Relaxed structures: Sr3Mg3N4

One point defect at a time was put into Sr3Mg3N4: Mg vacancy (10-fold site); H interstitial. The perfect cell has 30 atoms. Its lattice was held, and the atoms relaxed.

A neutral Mg vacancy (10-fold site) in Sr3Mg3N4 (P2/m), 30-atom cell, relaxed in PBE:
{"group": "P-1", "cell": {"a": 7.032, "b": 9.134, "c": 9.768, "alpha": 115.12, "beta": 92.9, "gamma": 97.23}, "sites": [["Mg", "2i", 0.0169, 0.298, 0.6404], ["Mg", "2i", 0.3331, 0.6891, 0.6781], ["Mg", "2i", 0.3377, 0.998, 0.3383], ["Mg", "2i", 0.3544, 0.3037, 0.9757], ["N", "2i", 0.1319, 0.3386, 0.8537], ["N", "2i", 0.1659, 0.8217, 0.8312], ["N", "2i", 0.1884, 0.1559, 0.4778], ["N", "2i", 0.2167, 0.6624, 0.468], ["N", "2i", 0.449, 0.3396, 0.1909], ["N", "2i", 0.4717, 0.8421, 0.1813], ["Sr", "1d", 0.5, 0, 0], ["Sr", "2i", 0.1518, 0.3341, 0.3268], ["Sr", "2i", 0.1614, 0.6646, 0.9918], ["Sr", "2i", 0.163, 0.9999, 0.6793], ["Sr", "2i", 0.4893, 0.3413, 0.6772]]}

A neutral H interstitial in Sr3Mg3N4 (P2/m), 30-atom cell, relaxed in PBE:
31
Lattice="5.8196 -3.9143 0.5044 0.5291 3.9143 8.2356 -5.8196 -7.8286 -0.5044" pbc="T T T"
Mg 0.215 -7.9 0.138
Mg 0.342 -3.596 0.38
Mg 0.345 -0.571 0.496
N -1.483 -7.94 1.131
N -1.532 -3.912 1.116
N 4.322 -3.93 1.659
N 1.353 -1.985 1.83
Mg -3.393 -7.962 1.971
Mg -3.436 -3.947 2.066
N -3.951 -5.969 2.293
Mg 2.372 -3.835 2.501
Sr -0.644 -9.858 2.698
Sr -0.859 -5.906 2.678
N 1.792 -5.848 2.821
Sr -1.066 -1.989 2.802
Sr -4.402 -5.907 4.993
N -1.22 -5.856 5.251
Sr 1.33 -5.807 5.369
N -1.159 -1.975 5.388
Mg -1.779 -3.91 5.543
Sr 1.338 -1.931 5.708
N 4.649 -1.97 5.756
Mg 3.99 -0.025 5.937
Mg 4.006 -3.917 5.983
N -3.673 -3.961 6.614
H -3.993 -3.012 6.889
N 2.19 -3.961 7.05
N 2.187 0.007 7.091
Sr -1.976 -5.993 7.847
Sr -2.056 -1.886 7.961
Sr 3.591 -1.962 8.419
